Relaxed structures: K

In pure K, every K atom was replaced by Na, Rb, Cs or Pb. Each began in the structure of K, and the atoms and the lattice relaxed within its symmetry.

Pb (P63/mmc), relaxed in PBE (GPAW):
{"group": "P6_3/mmc", "cell": {"a": 3.533, "c": 5.834}, "sites": [["Pb", "2c", "1/3", "2/3", 0.25]]}
